Orthorhombic NaLiTa2O6 from first principles

NaLiTa2O6 was derived from KLiTa2O6 (Cmmm; itself made from LiTaO3 by substitution) by replacing K by Na.

Method
VASP relaxed the cell in PBEsol, with PBE PAW potentials (Li_sv, O, Na_pv, Ta_pv), a 520 eV cutoff, Gaussian smearing of 0.02 eV. That geometry also served for the hybrid HSE06@PBE (GPAW). A copy was also relaxed with the machine-learned potential SevenNet-l3i5.

Computing times, on virtual CPUs of a shared server
Method | k-points | One run
PBEsol (VASP) | 5×5×7 | not given
TPSS (VASP) | 5×5×7 | not given
HSE06@PBE (GPAW) | 3×3×4 | 4.5 min on 2 CPUs
SevenNet-l3i5 | n/a | under 1 s on 1 CPU
One run is the wall time to compute the 10-atom cell from scratch, at fixed geometry with those k-points, plus any analysis of its bands, orbitals and charges, which differs between methods.

A machine-learned potential finds that this structure, once disturbed, distorts and gains at least 30 meV per atom.

Structure
Orthorhombic, Cmmm (No. 65), with a = 7.659 Å, b = 7.695 Å, c = 3.942 Å
Li 2c (0, 1/2, 1/2)
O 4f (1/4, 1/4, 1/2), 4i (0, 0.188, 0), 4g (0.315, 0, 0)
Na 2d (0, 0, 1/2)
Ta 4e (1/4, 1/4, 0)

Na has 8 O at 2.45 to 2.71 Å; Li has 8 O at 2.43 to 2.71 Å; Ta has 6 O at 1.97 to 1.99 Å.

Properties
Property | Method and value
Band gap (eV) | PBEsol gives 2.29, HSE06@PBE gives 4.15
Formation energy (eV/atom) | PBEsol gives −2.707, SevenNet-l3i5 gives −2.631
Volume per atom (Å³) | PBEsol gives 11.62, SevenNet-l3i5 gives 11.96
Bulk modulus (GPa) | SevenNet-l3i5 gives 138
Harmonic-mean electron mass (m_e) | PBEsol gives 0.422
Highest TO phonon at Γ (cm⁻¹) | PBEsol gives 904, SevenNet-l3i5 gives 871

In PBEsol the gap is indirect; the valence edge is mainly O p; the conduction edge is mainly Ta d.

Stability
At 0 K, PBEsol finds it unstable, with imaginary vibration at the zone centre (down to 196i cm⁻¹).